Relaxed structures: Na6AsPSe8

Biaxial strain was applied to Na6AsPSe8 in the (001) plane. Positive strain is tensile. The atoms and the rest of the lattice relaxed, so that the only stress is the imposed one.

Na6AsPSe8 (P-4), -1.5% biaxial strain in the (001) plane, relaxed in PBEsol (GPAW):
{"group": "P-4", "cell": {"a": 7.146, "c": 7.389}, "sites": [["As", "1c", 0.5, 0.5, 0], ["Na", "1a", 0, 0, 0], ["Na", "1d", 0.5, 0.5, 0.5], ["Na", "2g", 0, 0.5, 0.4595], ["Na", "2g", 0, 0.5, 0.9593], ["P", "1b", 0, 0, 0.5], ["Se", "4h", 0.1683, 0.1906, 0.675], ["Se", "4h", 0.2992, 0.3227, 0.1835]]}

Na6AsPSe8 (P-4), -0.75% biaxial strain in the (001) plane, relaxed in PBEsol (GPAW):
{"group": "P-4", "cell": {"a": 7.2, "c": 7.333}, "sites": [["As", "1c", 0.5, 0.5, 0], ["Na", "1a", 0, 0, 0], ["Na", "1d", 0.5, 0.5, 0.5], ["Na", "2g", 0, 0.5, 0.4639], ["Na", "2g", 0, 0.5, 0.9638], ["P", "1b", 0, 0, 0.5], ["Se", "4h", 0.1689, 0.1882, 0.6759], ["Se", "4h", 0.3019, 0.3222, 0.1847]]}

Na6AsPSe8 (P-4), +0.75% biaxial strain in the (001) plane, relaxed in PBEsol (GPAW):
{"group": "P-4", "cell": {"a": 7.309, "c": 7.245}, "sites": [["As", "1c", 0.5, 0.5, 0], ["Na", "1a", 0, 0, 0], ["Na", "1d", 0.5, 0.5, 0.5], ["Na", "2g", 0, 0.5, 0.4649], ["Na", "2g", 0, 0.5, 0.9649], ["P", "1b", 0, 0, 0.5], ["Se", "4h", 0.1677, 0.1854, 0.6769], ["Se", "4h", 0.305, 0.3234, 0.186]]}

Na6AsPSe8 (P-4), +1.5% biaxial strain in the (001) plane, relaxed in PBEsol (GPAW):
{"group": "P-4", "cell": {"a": 7.363, "c": 7.206}, "sites": [["As", "1c", 0.5, 0.5, 0], ["Na", "1a", 0, 0, 0], ["Na", "1d", 0.5, 0.5, 0.5], ["Na", "2g", 0, 0.5, 0.4652], ["Na", "2g", 0, 0.5, 0.9653], ["P", "1b", 0, 0, 0.5], ["Se", "4h", 0.1671, 0.1841, 0.6773], ["Se", "4h", 0.3064, 0.3241, 0.1866]]}

Na6AsPSe8 (P-4), +1.5% biaxial strain in the (001) plane, other dimensions held, relaxed in PBEsol (GPAW):
{"group": "P-4", "cell": {"a": 7.363, "c": 7.289}, "sites": [["As", "1c", 0.5, 0.5, 0], ["Na", "1a", 0, 0, 0], ["Na", "1d", 0.5, 0.5, 0.5], ["Na", "2g", 0, 0.5, 0.4626], ["Na", "2g", 0, 0.5, 0.9627], ["P", "1b", 0, 0, 0.5], ["Se", "4h", 0.1662, 0.1845, 0.6758], ["Se", "4h", 0.306, 0.325, 0.1849]]}
